Relaxed structures: Rh2CoAl4

One point defect at a time was put into Rh2CoAl4: Al-on-Co antisite; Rh-on-Co antisite; Ar interstitial. The perfect cell has 28 atoms. Its lattice was held, and the atoms relaxed.

A neutral Al-on-Co antisite in Rh2CoAl4 (P4/mmm), 28-atom cell, spin-polarized, relaxed in r2SCAN:
{"group": "I4/mmm", "cell": {"a": 8.298, "c": 11.439}, "sites": [["Al", "2a", 0, 0, 0], ["Al", "16n", 0, 0.2481, 0.3757], ["Al", "16n", 0, 0.2582, 0.1309], ["Co", "2b", 0, 0, 0.5], ["Co", "4c", 0, 0.5, 0], ["Rh", "4d", 0, 0.5, 0.25], ["Rh", "4e", 0, 0, 0.2466], ["Rh", "8h", 0.2469, 0.2469, 0]]}

A neutral Al-on-Co antisite in Rh2CoAl4 (P4/mmm), 28-atom cell, spin-polarized, relaxed in PBEsol:
{"group": "I4/mmm", "cell": {"a": 8.286, "c": 11.417}, "sites": [["Al", "2a", 0, 0, 0], ["Al", "16n", 0, 0.2479, 0.3755], ["Al", "16n", 0, 0.2578, 0.1321], ["Co", "2b", 0, 0, 0.5], ["Co", "4c", 0, 0.5, 0], ["Rh", "4d", 0, 0.5, 0.25], ["Rh", "4e", 0, 0, 0.247], ["Rh", "8h", 0.2461, 0.2461, 0]]}

A neutral Rh-on-Co antisite in Rh2CoAl4 (P4/mmm), 28-atom cell, relaxed in r2SCAN:
{"group": "I4/mmm", "cell": {"a": 8.298, "c": 11.439}, "sites": [["Al", "16n", 0, 0.2498, 0.374], ["Al", "16n", 0, 0.2529, 0.1286], ["Co", "2b", 0, 0, 0.5], ["Co", "4c", 0, 0.5, 0], ["Rh", "2a", 0, 0, 0], ["Rh", "4d", 0, 0.5, 0.25], ["Rh", "4e", 0, 0, 0.2518], ["Rh", "8h", 0.2495, 0.2495, 0.5]]}

A neutral Rh-on-Co antisite in Rh2CoAl4 (P4/mmm), 28-atom cell, relaxed in PBEsol:
{"group": "I4/mmm", "cell": {"a": 8.286, "c": 11.417}, "sites": [["Al", "16n", 0, 0.2498, 0.374], ["Al", "16n", 0, 0.253, 0.1288], ["Co", "2b", 0, 0, 0.5], ["Co", "4c", 0, 0.5, 0], ["Rh", "2a", 0, 0, 0], ["Rh", "4d", 0, 0.5, 0.25], ["Rh", "4e", 0, 0, 0.2516], ["Rh", "8h", 0.2498, 0.2498, 0.5]]}

A neutral Ar interstitial in Rh2CoAl4 (P4/mmm), 28-atom cell, relaxed in r2SCAN:
{"group": "I4mm", "cell": {"a": 8.298, "c": 11.439}, "sites": [["Al", "8d", 0, 0.2393, 0.1398], ["Al", "8d", 0, 0.2407, 0.6234], ["Al", "8d", 0, 0.2446, 0.8737], ["Al", "8d", 0, 0.2954, 0.3929], ["Ar", "2a", 0, 0, 0.3558], ["Co", "8c", 0.2441, 0.2441, 0.7527], ["Rh", "2a", 0, 0, 0.0075], ["Rh", "2a", 0, 0, 0.7507], ["Rh", "4b", 0, 0.5, 0.2448], ["Rh", "8c", 0.2446, 0.2446, 0.0039]]}

A neutral Ar interstitial in Rh2CoAl4 (P4/mmm), 28-atom cell, relaxed in PBEsol:
{"group": "I4mm", "cell": {"a": 8.286, "c": 11.417}, "sites": [["Al", "8d", 0, 0.2409, 0.1391], ["Al", "8d", 0, 0.2411, 0.6238], ["Al", "8d", 0, 0.2456, 0.8741], ["Al", "8d", 0, 0.2941, 0.3933], ["Ar", "2a", 0, 0, 0.3488], ["Co", "8c", 0.2441, 0.2441, 0.7534], ["Rh", "2a", 0, 0, 0.0074], ["Rh", "2a", 0, 0, 0.7513], ["Rh", "4b", 0, 0.5, 0.2451], ["Rh", "8c", 0.2446, 0.2446, 0.0043]]}
